Relaxed structures: Nb2AsP

Films of Nb2AsP with (010) faces were cut to different thicknesses. Each has the bulk's composition, and bare surfaces. Indices refer to the conventional cell of the ordered crystal (Pc). On the tetragonal axes of the simpler crystal in which As and P aren't told apart, (010) is of the type {110}. The in-plane lattice was held at the bulk's, and all atoms relaxed.

Nb2AsP (Pc), relaxed in PBE (GPAW):
{"group": "Pc", "cell": {"a": 4.821, "b": 4.821, "c": 6.27, "beta": 112.59}, "sites": [["As", "2a", 0.9137, 0.3774, 0.3328], ["Nb", "2a", 0.0064, 0.1198, 0.0002], ["Nb", "2a", 0.4941, 0.3686, 0.4994], ["P", "2a", 0.4205, 0.127, 0.8371]]}

The (010) surface of Nb2AsP (Pc), 4.8 Å film, relaxed in PBE (GPAW):
8
Lattice="6.2704 0.0022 0 -1.8534 4.4508 0 0 0 16.6422" pbc="T T F"
As 3.515 4.233 6.277
Nb 5.232 2.331 7.066
P 1.372 1.677 7.33
Nb 1.366 4.382 7.808
Nb -1.77 4.38 8.835
P 4.508 1.678 9.312
Nb 2.096 2.33 9.576
As 0.38 4.232 10.365

The (010) surface of Nb2AsP (Pc), 9.6 Å film, relaxed in PBE (GPAW):
16
Lattice="6.2704 0.0022 0 -1.8534 4.4508 0 0 0 21.4663" pbc="T T F"
As 3.472 4.104 6.328
Nb 5.307 2.257 6.794
P 1.374 1.891 7.647
Nb 3.168 0.026 7.812
Nb 0.004 0.009 8.838
P 4.493 1.816 9.005
Nb 2.21 2.183 10.061
As 0.379 4.055 10.163
As 3.514 4.056 11.303
Nb 5.345 2.184 11.405
P 1.358 1.815 12.462
Nb 3.139 0.01 12.628
Nb 0.032 0.025 13.654
P 4.509 1.892 13.819
Nb 2.172 2.256 14.673
As 0.337 4.103 15.139

The (010) surface of Nb2AsP (Pc), 14.5 Å film, relaxed in PBE (GPAW):
24
Lattice="6.2704 0.0022 0 -1.8534 4.4508 0 0 0 26.2904" pbc="T T F"
As 3.473 4.107 6.329
Nb 5.309 2.26 6.794
P 1.37 1.899 7.666
Nb 3.16 0.037 7.802
Nb -0.006 0.015 8.839
P 4.474 1.821 9
Nb 2.202 2.191 10.087
As 0.377 4.058 10.15
As 3.536 4.061 11.314
Nb -0.909 2.187 11.384
P 1.35 1.86 12.526
Nb 3.139 0.016 12.574
Nb 0.004 0.015 13.716
P 4.485 1.861 13.764
Nb 2.226 2.188 14.906
As 0.401 4.06 14.977
As 3.512 4.059 16.141
Nb 5.337 2.192 16.203
P 1.339 1.82 17.291
Nb 3.129 0.016 17.451
Nb 0.025 0.036 18.489
P 4.506 1.9 18.624
Nb 2.173 2.259 19.496
As 0.338 4.105 19.962
